Computed properties of AgZn2ScSe4 (Pm)

AgZn2ScSe4 was built from AgZn2GaSe4 (Pm) by replacing Ga by Sc.

VASP relaxed the cell in PBEsol, with PBE PAW potentials (Sc_sv, Zn, Se, Ag), a 450 eV cutoff, Gaussian smearing of 0.02 eV. That geometry also served for the hybrid HSE06 (VASP). A copy was also relaxed with the machine-learned potential PET-OMat-S.

Computing times, on virtual CPUs of a shared Intel Xeon server
Method | k-points | One run
PBEsol (VASP) | 4×6×4 | 2.7 min on 1 CPU
revM11 (VASP) | 2×4×2 | 12 min on 4 CPUs
HSE06 (VASP) | 2×4×2 | 7.1 min on 4 CPUs
PET-OMat-S | n/a | under 1 s on 1 CPU
One run is the wall time to compute the 8-atom cell from scratch, at fixed geometry with those k-points, plus any analysis of its bands, orbitals and charges, which differs between methods.

data_AgZn2ScSe4
_symmetry_space_group_name_H-M 'Pm'
_symmetry_Int_Tables_number 6
_cell_length_a 6.564
_cell_length_b 4.061
_cell_length_c 7.346
_cell_angle_alpha 90
_cell_angle_beta 90.13
_cell_angle_gamma 90
loop_
_atom_site_label
_atom_site_fract_x
_atom_site_fract_y
_atom_site_fract_z
Zn1 0.5205 0 0.6489
Zn2 0.9895 0.5 0.5172
Sc1 0.4996 0.5 0.1663
Se1 0.8848 0 0.6729
Se2 0.3944 0 0.9707
Se3 0.877 0.5 0.2026
Se4 0.372 0.5 0.5059
Ag1 0.9978 0 0.0117

At 0 K, PBEsol finds a vibration that is very soft or unstable, though PBEsol in the program GPAW finds no imaginary vibration at the zone centre.

Band gap (eV): PBEsol gives 0.91, HSE06 gives 1.90
Formation energy (eV/atom): PBEsol gives −0.751, PET-OMat-S gives −0.807
Volume per atom (Å³): PBEsol gives 24.48, PET-OMat-S gives 25.87
Bulk modulus (GPa): PBEsol gives 55, PET-OMat-S gives 48
Harmonic-mean electron mass (m_e): PBEsol gives 0.273

In PBEsol the gap is direct; the valence edge is mainly Se p and Ag d; the conduction edge is mainly Zn s, Se s and Sc d. revM11 typically makes a semiconductor's gap 4.3 eV too wide. The hybrid revM11 in the program VASP disagrees on the band gap, giving 6.42 eV.